Relaxed structures: Au

In pure Au, one Au atom in 27 was replaced by Ni or Ag. All runs used one cell of 27 atoms, in which the atoms and the lattice relaxed.

Ni substituting for Au in Au (Fm-3m), 1 in 27, relaxed in PBE (VASP):
{"group": "Fm-3m", "cell": {"a": 12.408}, "sites": [["Au", "24e", 0, 0, 0.3333], ["Au", "32f", 0.1668, 0.1668, 0.3332], ["Au", "48h", 0, 0.1638, 0.1638], ["Ni", "4a", 0, 0, 0]]}
